Relaxed structures: Sb2O2Te

In Sb2O2Te, every Sb atom was replaced by As or Bi. Each began in the structure of Sb2O2Te, and the atoms and the lattice relaxed within its symmetry.

Bi2O2Te (R3m), unstable to distortion according to a learned potential, relaxed in rev-vdW-DF2 (VASP):
{"group": "R3m", "cell": {"a": 3.854, "c": 25.112}, "sites": [["Bi", "3a", 0, 0, 0.397], ["Bi", "3a", 0, 0, 0.6133], ["O", "3a", 0, 0, 0.0017], ["O", "3a", 0, 0, 0.7579], ["Te", "3a", 0, 0, 0.2012]]}
